Relaxed structures: Ir8Ge

Biaxial strain was applied to Ir8Ge in the (110) plane. Positive strain is tensile. The atoms and the rest of the lattice relaxed, so that the only stress is the imposed one.

Ir8Ge (I4/mmm), +1% biaxial strain in the (110) plane, relaxed in r2SCAN (VASP):
{"group": "Fmmm", "cell": {"a": 3.928, "b": 11.397, "c": 11.651}, "sites": [["Ge", "4a", 0, 0, 0], ["Ir", "8h", 0, 0.1685, 0.5], ["Ir", "8i", 0, 0, 0.3268], ["Ir", "16m", 0, 0.1654, 0.1644]]}

Ir8Ge (I4/mmm), +1% biaxial strain in the (110) plane, relaxed in PBEsol (VASP):
{"group": "Fmmm", "cell": {"a": 3.906, "b": 11.348, "c": 11.601}, "sites": [["Ge", "4a", 0, 0, 0], ["Ir", "8h", 0, 0.1682, 0.5], ["Ir", "8i", 0, 0, 0.3273], ["Ir", "16m", 0, 0.1659, 0.1649]]}

Ir8Ge (I4/mmm), +2% biaxial strain in the (110) plane, relaxed in r2SCAN (VASP):
{"group": "Fmmm", "cell": {"a": 3.967, "b": 11.26, "c": 11.766}, "sites": [["Ge", "4a", 0, 0, 0], ["Ir", "8h", 0, 0.1662, 0.5], ["Ir", "8i", 0, 0, 0.3244], ["Ir", "16m", 0, 0.1657, 0.1633]]}

Ir8Ge (I4/mmm), +2% biaxial strain in the (110) plane, relaxed in PBEsol (VASP):
{"group": "Fmmm", "cell": {"a": 3.945, "b": 11.215, "c": 11.716}, "sites": [["Ge", "4a", 0, 0, 0], ["Ir", "8h", 0, 0.1663, 0.5], ["Ir", "8i", 0, 0, 0.325], ["Ir", "16m", 0, 0.166, 0.164]]}

Ir8Ge (I4/mmm), +3% biaxial strain in the (110) plane, relaxed in r2SCAN (VASP):
{"group": "Fmmm", "cell": {"a": 4.006, "b": 11.12, "c": 11.882}, "sites": [["Ge", "4a", 0, 0, 0], ["Ir", "8h", 0, 0.1636, 0.5], ["Ir", "8i", 0, 0, 0.3219], ["Ir", "16m", 0, 0.1658, 0.1618]]}

Ir8Ge (I4/mmm), +3% biaxial strain in the (110) plane, relaxed in PBEsol (VASP):
{"group": "Fmmm", "cell": {"a": 3.983, "b": 11.083, "c": 11.831}, "sites": [["Ge", "4a", 0, 0, 0], ["Ir", "8h", 0, 0.1642, 0.5], ["Ir", "8i", 0, 0, 0.3227], ["Ir", "16m", 0, 0.1661, 0.1627]]}

Ir8Ge (I4/mmm), +3% biaxial strain in the (110) plane, other dimensions held, relaxed in r2SCAN (VASP):
{"group": "Fmmm", "cell": {"a": 4.006, "b": 11.536, "c": 11.882}, "sites": [["Ge", "4a", 0, 0, 0], ["Ir", "8h", 0, 0.1707, 0.5], ["Ir", "8i", 0, 0, 0.3237], ["Ir", "16m", 0, 0.1646, 0.1633]]}

Ir8Ge (I4/mmm), +3% biaxial strain in the (110) plane, other dimensions held, relaxed in PBEsol (VASP):
{"group": "Fmmm", "cell": {"a": 3.983, "b": 11.486, "c": 11.831}, "sites": [["Ge", "4a", 0, 0, 0], ["Ir", "8h", 0, 0.1699, 0.5], ["Ir", "8i", 0, 0, 0.3245], ["Ir", "16m", 0, 0.1654, 0.1642]]}
